Relaxed structures: GaSe

A uniaxial stress strained a sheet of GaSe along a shortest lattice vector. Positive strain is tensile. The atoms and the rest of the lattice relaxed, so that the only stress is the imposed one.

A sheet of GaSe, +0.5% uniaxial strain along a shortest lattice vector, relaxed in r2SCAN (VASP):
4
Lattice="3.7862 0 0 -1.8931 3.2588 0 0 0 17.8097" pbc="T T F"
Se 1.893 1.084 6.531
Ga 0 0.002 7.685
Ga 0 0.002 10.126
Se 1.893 1.084 11.28

A sheet of GaSe, +0.5% uniaxial strain along a shortest lattice vector, relaxed in PBEsol (GPAW):
4
Lattice="3.7711 0 0 -1.8855 3.2453 0 0 0 17.8097" pbc="T T F"
Se 1.886 1.08 6.504
Ga 0 0.002 7.684
Ga 0 0.002 10.126
Se 1.886 1.08 11.307

A sheet of GaSe, +0.5% uniaxial strain along a shortest lattice vector, relaxed in LDA (CP2K):
4
Lattice="3.7347 0 0 -1.8673 3.2144 0 0 0 17.8097" pbc="T T F"
Se 1.867 1.069 6.536
Ga 0 0.002 7.702
Ga 0 0.002 10.109
Se 1.867 1.069 11.275

A sheet of GaSe, +1% uniaxial strain along a shortest lattice vector, relaxed in r2SCAN (VASP):
4
Lattice="3.805 0 0 -1.9025 3.2548 0 0 0 17.8097" pbc="T T F"
Se 1.903 1.081 6.535
Ga 0 0.004 7.685
Ga 0 0.004 10.126
Se 1.903 1.081 11.276

A sheet of GaSe, +1% uniaxial strain along a shortest lattice vector, relaxed in PBEsol (GPAW):
4
Lattice="3.7898 0 0 -1.8949 3.2413 0 0 0 17.8097" pbc="T T F"
Se 1.895 1.076 6.507
Ga 0 0.004 7.684
Ga 0 0.004 10.126
Se 1.895 1.076 11.304

A sheet of GaSe, +1% uniaxial strain along a shortest lattice vector, relaxed in LDA (CP2K):
4
Lattice="3.7532 0 0 -1.8766 3.2105 0 0 0 17.8097" pbc="T T F"
Se 1.877 1.066 6.539
Ga 0 0.004 7.702
Ga 0 0.004 10.109
Se 1.877 1.066 11.271

A sheet of GaSe, +1.5% uniaxial strain along a shortest lattice vector, relaxed in r2SCAN (VASP):
4
Lattice="3.8239 0 0 -1.9119 3.2509 0 0 0 17.8097" pbc="T T F"
Se 1.912 1.078 6.538
Ga 0 0.006 7.685
Ga 0 0.006 10.126
Se 1.912 1.078 11.273

A sheet of GaSe, +1.5% uniaxial strain along a shortest lattice vector, relaxed in PBEsol (GPAW):
4
Lattice="3.8086 0 0 -1.9043 3.2372 0 0 0 17.8097" pbc="T T F"
Se 1.904 1.073 6.51
Ga 0 0.006 7.684
Ga 0 0.006 10.127
Se 1.904 1.073 11.301

A sheet of GaSe, +1.5% uniaxial strain along a shortest lattice vector, relaxed in LDA (VASP):
4
Lattice="3.7607 0 0 -1.8803 3.1974 0 0 0 17.8097" pbc="T T F"
Se 1.88 1.06 6.545
Ga 0 0.006 7.703
Ga 0 0.006 10.107
Se 1.88 1.06 11.266

A sheet of GaSe, +1.5% uniaxial strain along a shortest lattice vector, other dimensions held, relaxed in r2SCAN (VASP):
4
Lattice="3.8239 0 0 -1.9119 3.2626 0 0 0 17.8097" pbc="T T F"
Se 1.912 1.083 6.54
Ga 0 0.004 7.685
Ga 0 0.004 10.126
Se 1.912 1.083 11.27

A sheet of GaSe, +1.5% uniaxial strain along a shortest lattice vector, other dimensions held, relaxed in PBEsol (GPAW):
4
Lattice="3.8086 0 0 -1.9043 3.2496 0 0 0 17.8097" pbc="T T F"
Se 1.904 1.078 6.514
Ga 0 0.005 7.684
Ga 0 0.005 10.127
Se 1.904 1.078 11.297

A sheet of GaSe, +1.5% uniaxial strain along a shortest lattice vector, other dimensions held, relaxed in LDA (CP2K):
4
Lattice="3.7718 0 0 -1.8859 3.2182 0 0 0 17.8097" pbc="T T F"
Se 1.886 1.068 6.545
Ga 0 0.005 7.701
Ga 0 0.005 10.109
Se 1.886 1.068 11.265
